Relaxed structures: Zr3Ge3N8

In Zr3Ge3N8, every Ge atom was replaced by Si or Sn. Each began in the structure of Zr3Ge3N8, and the atoms and the lattice relaxed within its symmetry.

Zr3Sn3N8 (R3m), held on the lattice of Zr3Ge3N8, relaxed in PBE (VASP):
{"group": "R3m", "cell": {"a": 10.047, "c": 6.601}, "sites": [["N", "3a", 0, 0, 0.4599], ["N", "3a", 0, 0, 0.9438], ["N", "9b", 0.1892, 0.3783, 0.8381], ["N", "9b", 0.1896, 0.3792, 0.3427], ["Sn", "9b", 0.1096, 0.2193, 0.0966], ["Zr", "9b", 0.1092, 0.2185, 0.588]]}
